Crystal record: Ti5Cr (Cmmm)

The starting structure is a calculated one from the Alexandria database (agm001192619).

How was it computed?
r2SCAN: meta-GGA DFT (our DFT code), gave the structure
HSE06: hybrid DFT (our DFT code), relaxed for itself
PBEsol: plane-wave DFT (our DFT code), relaxed for itself

Computing times, on virtual CPUs of a shared AMD EPYC server
Method | k-points | One run
r2SCAN (our DFT code) | 9×9×13 | 94 s on 1 CPU
r2SCAN (VASP) | 9×9×13 | not given
PBEsol (our DFT code) | 9×9×13 | 38 s on 1 CPU
r2SCAN (our DFT code, second run) | 9×9×13 | 62 s on 1 CPU
HSE12s (our DFT code) | 7×7×11 | 2.3 min on 6 CPUs
HSE06 (our DFT code) | 7×7×11 | 49 s on 6 CPUs
RPA@r2SCAN (VASP) | n/a | not given
One run is the wall time to compute the 6-atom cell from scratch, at fixed geometry with those k-points, plus any analysis of its bands, orbitals and charges, which differs between methods. The RPA's time for a cell covers about twenty starts of its program, on the primitive cell and several k-meshes, which count as one run.

The properties listed below are for a state with no moment on Cr. HSE06 tends to make a metal's bands too wide and its moments too large, so a GGA is often nearer to measurement. The density of states is a broadened average over interpolated bands, and can be 20% or more from the value at the Fermi level itself.

What does the calculation predict?
Property | r2SCAN | HSE06 | PBEsol
Formation energy (eV/atom) | 0.075 | 0.190 | 0.026
Volume per atom (Å³) | 16.17 | 16.13 | 15.64
Bulk modulus (GPa) | n/a | n/a | 129
Density of states at E_F (states/eV per atom) | 1.12 | 0.76 | 1.29
Shear modulus (GPa) | n/a | n/a | 48
Debye temperature from elasticity (K) | n/a | n/a | 407

It has no band gap in r2SCAN, and the states at the Fermi level are mainly Ti d. It has none in HSE12s or HSE06 either.

What is known of its stability?
At 0 K, r2SCAN finds it unstable, with imaginary vibration at the zone centre (down to 31i cm⁻¹), though the hybrid HSE12s in our DFT code finds no imaginary vibration at the zone centre. In r2SCAN it is unstable against its elements. The RPA's numerical error is about 5 meV per atom in a crystal with a clear gap and 15 in one without, or at times three times that, so it doesn't resolve smaller differences. Its formation energies count from magnetic elements whose own energies can be 0.1 to 0.2 eV per atom off. In RPA@r2SCAN (VASP), at the r2SCAN geometry, this crystal's formation energy from the elements is 0.060 eV/atom.

Where are the atoms?
The crystal is orthorhombic (Cmmm). Its primitive cell in JSON:
{"lattice_angstrom": [[2.2622, -6.9646, 0.0], [2.2622, 6.9646, 0.0], [0.0, 0.0, 3.0797]], "species": ["Ti", "Ti", "Ti", "Ti", "Ti", "Cr"], "fractional": [[0.0, 0.0, 0.0], [0.6372, 0.3628, 0.0], [0.3628, 0.6372, 0.0], [0.8191, 0.1809, 0.5], [0.1809, 0.8191, 0.5], [0.5, 0.5, 0.5]]}